Crystal record: Co5CuSn2 (Pmm2)

Co5CuSn2 was derived from Ag5CuSn2 (Pmm2; itself made from Ag3Sn by substitution) by replacing Ag by Co.

How was it computed?
PBEsol: plane-wave DFT, gave the structure
PET-OMat-S: machine-learned potential, relaxed for itself

Computing times, on virtual CPUs of a shared Intel Xeon (Granite Rapids) server
Method | k-points | One run
PBEsol | 8×7×8 | 2.7 min on 6 CPUs
PET-OMat-S | n/a | under 1 s on 1 CPU
One run is the wall time to compute the 8-atom cell from scratch, at fixed geometry with those k-points, plus any analysis of its bands, orbitals and charges, which differs between methods.

The density of states is a broadened average over interpolated bands, and can be 20% or more from the value at the Fermi level itself. Bulk Co5CuSn2 was computed with parallel spins. At its relaxed geometry under PBEsol, one antiparallel start ends within 15 meV per magnetic atom, so the true order is left open.

Where are the atoms?
Orthorhombic, Pmm2 (No. 25), with a = 4.202 Å, b = 5.298 Å, c = 4.511 Å
Cu 1b (0, 1/2, 0.699)
Co 1c (1/2, 0, 0.309), 2g (0, 0.247, 0.158), 2h (1/2, 0.247, 0.842)
Sn 1a (0, 0, 0.659), 1d (1/2, 1/2, 0.335)

What does the calculation predict?
Formation energy (eV/atom): PBEsol gives 0.067, PET-OMat-S gives 0.093
Spin moment per atom (μB): PBEsol gives 0.62
Volume per atom (Å³): PBEsol gives 12.55, PET-OMat-S gives 13.16
Bulk modulus (GPa): PET-OMat-S gives 141
Density of states at E_F (states/eV per atom): PBEsol gives 1.46

It has no band gap in PBEsol, and the states at the Fermi level are mainly Co d. r2SCAN in a DFT program has no result, as it didn't converge within the allowed steps.

What is known of its stability?
At 0 K, PET-OMat-S finds no imaginary vibration in a supercell of 64 atoms. In PBEsol it is unstable against its elements.